Relaxed structures: ScCu2InO4

Films of ScCu2InO4 with (010) faces were cut to different thicknesses. Each has the bulk's composition, and bare surfaces. Indices refer to the conventional cell of the ordered crystal (C2/m). On the hexagonal axes of the simpler crystal in which Sc and In aren't told apart, (010) is of the type {11-20}. The in-plane lattice was held at the bulk's, and all atoms relaxed.

ScCu2InO4 (C2/m), relaxed in LDA (VASP):
{"group": "C2/m", "cell": {"a": 11.482, "b": 3.223, "c": 5.609, "beta": 99.48}, "sites": [["Cu", "4i", 0.2489, 0, 0.2267], ["In", "2c", 0, 0, 0.5], ["O", "4i", 0.0903, 0, 0.1873], ["O", "4i", 0.092, 0.5, 0.7046], ["Sc", "2b", 0, 0.5, 0]]}

The (010) surface of ScCu2InO4 (C2/m), 4.8 Å film, relaxed in LDA (VASP):
24
Lattice="5.6094 0.0001 0 -1.8923 11.3252 0 0 0 16.2231" pbc="T T F"
Sc 0 0 6.623
O 3.929 1.056 6.579
O 3.592 4.627 6.568
In 1.859 5.663 6.566
O 0.125 6.698 6.568
O -0.212 10.27 6.579
Cu 3.71 2.836 6.701
Cu 0.007 8.49 6.701
In 2.805 0 8.112
O 0.856 1.034 8.112
Cu 0.712 2.807 8.112
O 0.821 4.572 8.112
Sc -0.946 5.663 8.112
O 2.896 6.753 8.112
Cu 3.005 8.518 8.112
O 2.861 10.292 8.112
Cu 3.71 2.836 9.522
Cu 0.007 8.49 9.522
Sc 0 0 9.6
O 3.929 1.056 9.644
O -0.212 10.27 9.644
O 3.592 4.627 9.655
In 1.859 5.663 9.657
O 0.125 6.698 9.655

The (010) surface of ScCu2InO4 (C2/m), 6.4 Å film, relaxed in LDA (VASP):
32
Lattice="5.6094 0.0001 0 -1.8923 11.3252 0 0 0 17.8347" pbc="T T F"
O 3.953 1.071 6.512
O 3.579 4.627 6.505
O 0.138 6.698 6.505
O -0.236 10.254 6.512
Cu 3.707 2.84 6.64
Cu 0.01 8.485 6.64
In 1.859 5.663 6.673
Sc 0 0 6.792
In 2.805 0 7.936
Sc -0.946 5.663 7.919
O 0.89 1.04 8.211
O 0.85 4.619 8.219
O 2.867 6.706 8.219
O 2.827 10.286 8.211
Cu 0.801 2.829 8.325
Cu 2.916 8.496 8.325
Cu 3.863 2.834 9.509
Cu -0.145 8.491 9.509
O 3.813 1.044 9.616
O 3.774 4.623 9.623
O -0.056 6.702 9.623
O -0.096 10.282 9.616
Sc 0 0 9.916
In 1.859 5.663 9.899
Sc -0.946 5.663 11.043
In 2.805 0 11.162
Cu 0.956 2.822 11.194
Cu 2.761 8.503 11.194
O 1.084 1.035 11.33
O 0.71 4.592 11.323
O 3.007 6.733 11.323
O 2.633 10.29 11.33

The (010) surface of ScCu2InO4 (C2/m), 8.1 Å film, relaxed in LDA (VASP):
40
Lattice="5.6094 0.0001 0 -1.8923 11.3252 0 0 0 19.4463" pbc="T T F"
O 3.938 1.072 6.562
O 3.588 4.626 6.572
In 1.859 5.663 6.595
O 0.129 6.699 6.572
O -0.221 10.253 6.562
Sc 0 0 6.682
Cu 3.703 2.842 6.673
Cu 0.014 8.483 6.673
In 2.805 0 8.024
O 0.872 1.035 8.129
Sc -0.946 5.663 8.056
O 2.845 10.29 8.129
O 0.852 4.597 8.151
O 2.865 6.728 8.151
Cu 0.755 2.816 8.269
Cu 2.962 8.509 8.269
Sc 0 0 9.723
O 3.76 1.014 9.723
Cu 3.861 2.829 9.723
O 3.793 4.639 9.723
In 1.859 5.663 9.723
O -0.076 6.686 9.723
Cu -0.144 8.496 9.723
O -0.042 10.311 9.723
Cu 0.755 2.816 11.177
Cu 2.962 8.509 11.177
O 0.872 1.035 11.317
O 0.852 4.597 11.295
O 2.865 6.728 11.295
O 2.845 10.29 11.317
In 2.805 0 11.423
Sc -0.946 5.663 11.39
Sc 0 0 12.765
Cu 3.703 2.842 12.773
Cu 0.014 8.483 12.773
O 3.938 1.072 12.884
O 3.588 4.626 12.875
In 1.859 5.663 12.851
O 0.129 6.699 12.875
O -0.221 10.253 12.884
